Computed properties of ZnCdHg4Se2Te4 (C2)

ZnCdHg4Se2Te4 was built from CdHg2SeTe2 (C2; itself made from HgTe by substitution) by replacing 50% of the Cd by Zn in an ordered pattern.

The geometry is from HSE06 (our DFT code, 420 eV cutoff) under symmetry constraints. Values from r2SCAN (our DFT code) and the machine-learned potential PET-OMAD-S follow a separate relaxation.

Computing times, on virtual CPUs of a shared AMD EPYC server
Method | k-points | One run
HSE06 (our DFT code) | 6×4×6 | 1.8 min on 12 CPUs
HSE06 (VASP) | 3×2×3 | not given
r2SCAN (our DFT code) | 6×4×6 | 4.2 min on 2 CPUs
GLLB-SC (GPAW) | 6×4×6 | not given
RS-DDH (VASP) | 3×2×3 | not given
PET-OMAD-S | n/a | under 1 s on 1 CPU
One run is the wall time to compute the 12-atom cell from scratch, at fixed geometry with those k-points, plus any analysis of its bands, orbitals and charges, which differs between methods. One run of RS-DDH (VASP) leaves out the run for its permittivity. Semilocal runs correct the energies, forces and stresses of HSE06 (VASP) for a coarse k-mesh, and a single run's time leaves them out.

Spin-orbit coupling is left out of the properties listed below, though the crystal holds Hg and Te. A review of the runs doubts the band gap from RS-DDH (VASP), as the step to a band edge, which was taken from another method's bands, may not hold here.

Property | Method and value
Band gap (eV) | HSE06 gives 1.95, r2SCAN gives 1.44
Formation energy (eV/atom) | HSE06 gives −0.328, r2SCAN gives −0.291, PET-OMAD-S gives −0.187
Volume per atom (Å³) | HSE06 gives 31.64, r2SCAN gives 30.50, PET-OMAD-S gives 27.96
Bulk modulus (GPa) | PET-OMAD-S gives 29

In HSE06 the gap is direct in this ordered cell; the valence edge is mainly Te p. PBEsol in our DFT code disagrees on the band gap, giving 0.66 eV. The force field Stillinger-Weber has no result, as it relaxes the crystal to another structure.

At 0 K, PET-OMAD-S finds no imaginary vibration in a supercell of 48 atoms.

data_ZnCdHg4Se2Te4
_symmetry_space_group_name_H-M 'C2'
_symmetry_Int_Tables_number 5
_cell_length_a 21.112
_cell_length_b 4.965
_cell_length_c 7.495
_cell_angle_alpha 90
_cell_angle_beta 104.87
_cell_angle_gamma 90
loop_
_atom_site_label
_atom_site_fract_x
_atom_site_fract_y
_atom_site_fract_z
Se1 0.2487 0.5152 0.2452
Zn1 0 0.8811 0.5
Cd1 0 0.3834 0
Te1 0.4219 0.2173 0.1792
Te2 0.0772 0.1949 0.3437
Hg1 0.168 0.3526 0.7954
Hg2 0.1659 0.8378 0.3029